Crystal record: MgGeO2 (C2/m)

MgGeO2 was derived from MgZnO2 (Cm; itself made from ZnO by substitution) by replacing Zn by Ge.

Structure relaxed by PBE in the program Quantum ESPRESSO. Also run on that structure: the hybrid HSE06@PBE (GPAW) and r2SCAN (VASP).

Computing times, on virtual CPUs of a shared server
Method | k-points | One run
PBE (Quantum ESPRESSO) | 11×7×11 | 2.9 min on 16 CPUs
r2SCAN (VASP) | 11×7×11 | not given
HSE06@PBE (GPAW) | 6×4×6 | not given
One run is the wall time to compute the 8-atom cell from scratch, at fixed geometry with those k-points, plus any analysis of its bands, orbitals and charges, which differs between methods.

An atom moved by 1.4 Å as the cell relaxed, so its bonds may not be those that it was built with. The cell's proportions changed by 80% as it relaxed. In PBE, the conduction edge lies off the points of symmetry and was only roughly located, which at times puts the electron mass 10% or more off. In PBE, the valence edge lies off the points of symmetry and was only roughly located, which at times puts the hole mass 10% or more off.

Property | PBE | HSE06@PBE | r2SCAN
Band gap (eV) | 2.44 | 3.40 | 2.74
Formation energy (eV/atom) | −1.884 | n/a | n/a
Volume per atom (Å³) | 16.94 | n/a | n/a
Harmonic-mean electron mass (m_e) | 0.795 | n/a | 0.724
Harmonic-mean hole mass (m_e) | 1.45 | n/a | 1.42

In PBE the gap is indirect; the valence edge is mainly O p and Ge s. Local-orbital LDA in the program CP2K disagrees on the volume per atom, giving 14.52 Å³. The machine-learned potential MACE-MPA-0 has no result, as it relaxes the crystal to another structure.

The crystal is monoclinic (C2/m). Its primitive cell in JSON:
{"lattice_angstrom": [[0.0, -3.2962, 0.0], [-5.0446, 0.0, 7.0768], [-2.2446, 1.6481, -5.0032]], "species": ["O", "O", "O", "O", "Mg", "Mg", "Ge", "Ge"], "fractional": [[0.0145, 0.402, 0.029], [0.7344, 0.4784, 0.4689], [0.4557, 0.7118, 0.9114], [0.1757, 0.7882, 0.3513], [0.2415, 0.6132, 0.4831], [0.9486, 0.5769, 0.8972], [0.6452, 0.9051, 0.2903], [0.545, 0.285, 0.09]]}